Crystal record: Ni4Se3O (I-42m)

Ni4Se3O was derived from CuO (C2/c) by replacing Cu by Cr, then replacing Cr by Ni, then replacing 75% of the O by Se in an ordered pattern.

We optimised the atoms and lattice with plane-wave r2SCAN, keeping the symmetry. For comparison we relaxed it with PBEsol, the machine-learned potential PET-MAD-S 1.6 and the hybrid HSE06.

Computing times, on virtual CPUs of a shared AMD EPYC server
Method | k-points | One run
r2SCAN | 10×10×10 | 2.4 min on 1 CPU
PBEsol | 10×10×10 | 74 s on 1 CPU
r2SCAN+rVV10 | 10×10×10 | 69 s on 1 CPU
HISS | 10×10×10 | 66 s on 16 CPUs
HSE06 | 10×10×10 | 69 s on 16 CPUs
PET-MAD-S 1.6 | n/a | under 1 s on 1 CPU
PBEsol+DMFT (w2dynamics) | 8×8×8 | not given
One run is the wall time to compute the 8-atom cell from scratch, at fixed geometry with those k-points, plus any analysis of its bands, orbitals and charges, which differs between methods. DMFT's k-points and times are for primitive cells, which can have fewer atoms, and one run covers its bands and all the iterations of its loop.

A machine-learned potential finds that this structure, once disturbed, distorts and gains at least 193 meV per atom. The properties listed below are for a state with no moment on Ni. The density of states is a broadened average over interpolated bands, and can be 20% or more from the value at the Fermi level itself.

The crystal is tetragonal (I-42m). Its primitive cell in POSCAR format:
Ni4Se3O
1.0
4.5936 0 0.3585
0 -4.6076 0
-1.8354 2.3038 -6.0918
Se O Ni
3 1 4
Direct
0.3617 0.3617 0.7235
0.8883 0.8883 0.7765
0.125 0.125 0.25
0.625 0.625 0.25
0.2867 0.7352 0.0219
0.7352 0.2867 0.0219
0.9633 0.9633 0.4781
0.5148 0.5148 0.4781

At 0 K, r2SCAN finds no imaginary vibration at the zone centre, though PBEsol finds it unstable against strain.

Formation energy (eV/atom): r2SCAN gives −0.292, PBEsol gives −0.240, HSE06 gives −0.478
Volume per atom (Å³): r2SCAN gives 15.74, PBEsol gives 14.96, PET-MAD-S 1.6 gives 15.48, HSE06 gives 15.97
Density of states within 0.4 eV of E_F (states/eV per atom): r2SCAN gives 0.81, PBEsol gives 0.88

It has no band gap in r2SCAN, and the states at the Fermi level are mainly Ni d. Dynamical mean-field theory (PBEsol+DMFT in w2dynamics; U = 8.9 eV and J = 0.93 eV on Ni d; a static U of 8 eV on O p and 3 eV on Se p) describes the paramagnet at 600 K. Such results depend on U and J, and some true Mott insulators stay metals. The paramagnet is a Fermi liquid. It has a mass enhancement of 1.8 and no large unscreened d moment.